Crystal record: Y3In2Al (P4/mmm)

Y3In2Al was modelled from Sc3In2Al (P4/mmm) by replacing Sc by Y.

How was it computed?
r2SCAN: meta-GGA DFT (our DFT code), gave the structure
HSE06: hybrid DFT (our DFT code), relaxed for itself

Computing times, on virtual CPUs of a shared AMD EPYC server
Method | k-points | One run
r2SCAN (our DFT code) | 12×12×3 | 48 s on 1 CPU
r2SCAN+SOC (our DFT code) | 12×12×3 | 70 s on 1 CPU
rMS-RPBEl (VASP) | 12×12×3 | not given
HSE06 (our DFT code) | 10×10×3 | 38 s on 4 CPUs
One run is the wall time to compute the 6-atom cell from scratch, at fixed geometry with those k-points, plus any analysis of its bands, orbitals and charges, which differs between methods.

The plasma energy is the unscreened one, from the bands' slopes on the Fermi surface, which was sampled on a fine grid of its own, and not on the k-mesh. It is not the plasmon's energy, which is shifted by transitions between bands. Among metals that have been measured, Drude fits to optical data mostly come within 10% of such values for simple and noble metals. They are up to about 40% lower for transition metals and their compounds, and lower still for strongly correlated ones. The mean over directions is a root mean square. The product ρλ of resistivity and mean free path follows from the Fermi surface alone, which was sampled on a fine grid of its own, and not on the k-mesh. It assumes one mean free path λ for all electrons, and gives neither ρ nor λ by itself. The smaller it is, the less resistivity a thin film's or wire's surfaces add. As a guide to real films it is rough: among metals that have been measured, fits to resistivity against thickness match it for some, and are larger for most, at times tenfold. The mean over directions is a harmonic one, and can be far from the value in any one direction: here the values in the basal plane and along c differ by a factor of up to 1.8. HSE06 tends to make a metal's bands too wide and its moments too large, so a GGA is often nearer to measurement.

Where are the atoms?
data_Y3In2Al
_symmetry_space_group_name_H-M 'P4/mmm'
_symmetry_Int_Tables_number 123
_cell_length_a 3.458
_cell_length_b 3.458
_cell_length_c 12.737
_cell_angle_alpha 90
_cell_angle_beta 90
_cell_angle_gamma 90
loop_
_atom_site_label
_atom_site_fract_x
_atom_site_fract_y
_atom_site_fract_z
Al1 0.5 0.5 0.5
Y1 0 0 0
Y2 0 0 0.3433
In1 0.5 0.5 0.1701

What does the calculation predict?
Property | r2SCAN | HSE06
Formation energy (eV/atom) | −0.562 | −0.550
Volume per atom (Å³) | 25.38 | 25.44
Drude plasma energy (mean over directions), in eV | 3.53 | n/a
Resistivity times mean free path, ρλ (mean over directions), in 10⁻¹⁶ Ω m² | 24.6 | n/a

It has no band gap in r2SCAN, and the states at the Fermi level are mainly Y d. It has none in HSE06 either. The hybrid HSEsol in our DFT code has no result, as it relaxes the crystal to another structure. The machine-learned potential MACE-MPA-0 has no result, as it relaxes the crystal to another structure.

What is known of its stability?
At 0 K, PBEsol in our DFT code finds an imaginary vibration in a supercell of 192 atoms, which may only come from too few k-points, though PBEsol in the program VASP finds no imaginary vibration at the zone centre.